Cs2TlGaCl3F3 (R3m)

This crystal was modelled from Cs2Tl2Cl3F3 (R3m; itself made from CsTlF3 by substitution) by replacing 50% of the Tl by Ga in an ordered pattern.

Method
GPAW relaxed the cell in PBE, with GPAW's PBE PAW data sets, plane waves to 600 eV, Gaussian smearing of 0.02 eV. That geometry also served for the hybrid HSE06 (VASP) and r2SCAN (VASP).

Computing times, on virtual CPUs of a shared server
Method | k-points | One run
PBE (GPAW) | 4×4×4 | 2.4 min on 2 CPUs
r2SCAN (VASP) | 4×4×4 | not given
HSE06 (VASP) | 2×2×2 | not given
One run is the wall time to compute the 10-atom cell from scratch, at fixed geometry with those k-points, plus any analysis of its bands, orbitals and charges, which differs between methods.

A machine-learned potential finds that this structure, once disturbed, distorts and gains at least 37 meV per atom. Spin-orbit coupling is left out of the properties listed below, though the crystal holds Tl. In PBE, the valence edge lies off the points of symmetry and was only roughly located, which at times puts the hole mass 10% or more off.

Structure
data_Cs2TlGaCl3F3
_symmetry_space_group_name_H-M 'R3m'
_symmetry_Int_Tables_number 160
_cell_length_a 7.182
_cell_length_b 7.182
_cell_length_c 17.825
_cell_angle_alpha 90
_cell_angle_beta 90
_cell_angle_gamma 120
loop_
_atom_site_label
_atom_site_fract_x
_atom_site_fract_y
_atom_site_fract_z
F1 0.148 0.296 0.0856
Cl1 0.0048 0.5024 0.2587
Cs1 0 0 0.7561
Cs2 0 0 0.233
Ga1 0 0 0.4662
Tl1 0 0 0.0116

Tl has 3 Cl at 2.60 and 3 F at 2.27 Å; Ga has 3 Cl at 3.03 and 3 F at 2.45 Å.

Properties
Property | Method and value
Band gap (eV) | PBE gives 1.33, HSE06 gives 2.08, r2SCAN gives 1.49
Formation energy (eV/atom) | PBE gives −1.754
Volume per atom (Å³) | PBE gives 26.54
Harmonic-mean electron mass (m_e) | PBE gives 0.455
Harmonic-mean hole mass (m_e) | PBE gives 1.06

In PBE the gap is indirect; the valence edge is mainly Ga s and F p. Local-orbital PBEsol in the program SIESTA has no result, as its relaxation didn't settle in 14 steps. The machine-learned potential PET-MAD-S 1.6+D3(BJ) has no result, as it relaxes the crystal to another structure.